Crystal record: CaGa2SSe3 (P1)

This crystal was modelled from ZnGa2SSe3 (P1) by replacing Zn by Ca.

HSE06: hybrid DFT (VASP), gave the structure
r2SCAN: meta-GGA DFT (VASP), relaxed for itself
PET-OMat-S+D3(BJ): machine-learned potential, relaxed for itself

Computing times, on virtual CPUs of a shared Intel Xeon server
Method | k-points | One run
HSE06 (VASP) | 3×3×3 | not given
r2SCAN (VASP) | 5×5×4 | not given
TASK (GPAW) | 5×5×4 | 8 min on 2 CPUs
mBJ (VASP) | 5×5×4 | not given
PBE0 (VASP) | 3×3×3 | not given
PET-OMat-S+D3(BJ) | n/a | under 1 s on 1 CPU
One run is the wall time to compute the 7-atom cell from scratch, at fixed geometry with those k-points, plus any analysis of its bands, orbitals and charges, which differs between methods. Semilocal runs correct the energies, forces and stresses of HSE06 (VASP) for a coarse k-mesh, and a single run's time leaves them out.

The cell's proportions changed by 58% as it relaxed. The formation energy's elemental references include the S8 molecule. The HSE06 k-mesh is coarse, which can put its gap about 0.05 eV off.

data_CaGa2SSe3
_symmetry_space_group_name_H-M 'P1'
_symmetry_Int_Tables_number 1
_cell_length_a 6.296
_cell_length_b 6.318
_cell_length_c 6.373
_cell_angle_alpha 119.2
_cell_angle_beta 92.22
_cell_angle_gamma 117.32
loop_
_atom_site_label
_atom_site_fract_x
_atom_site_fract_y
_atom_site_fract_z
S1 0.4344 0.5576 0.3955
Ca1 0.0205 0.0037 0.0194
Ga1 0.4862 0.9775 0.4858
Ga2 0.7347 0.4893 0.2431
Se1 0.8388 0.4115 0.8628
Se2 0.1083 0.9655 0.5495
Se3 0.5652 0.0048 0.1308

At 0 K, PET-OMat-S+D3(BJ) finds a vibration that is very soft or unstable.

Property | HSE06 | r2SCAN | PET-OMat-S+D3(BJ)
Band gap (eV) | 3.51 | 2.98 | n/a
Formation energy (eV/atom) | −1.127 | −1.163 | −1.011
Volume per atom (Å³) | 26.42 | 25.96 | 24.76
Bulk modulus (GPa) | n/a | n/a | 29
Harmonic-mean electron mass (m_e) | 0.261 | 0.295 | n/a
Harmonic-mean hole mass (m_e) | 0.99 | 1.08 | n/a

In HSE06 the valence edge is mainly Se p. TASK in the program GPAW disagrees on the harmonic-mean electron mass, giving 0.686 m_e. mBJ in the program VASP disagrees on the harmonic-mean electron mass, giving 0.406 m_e.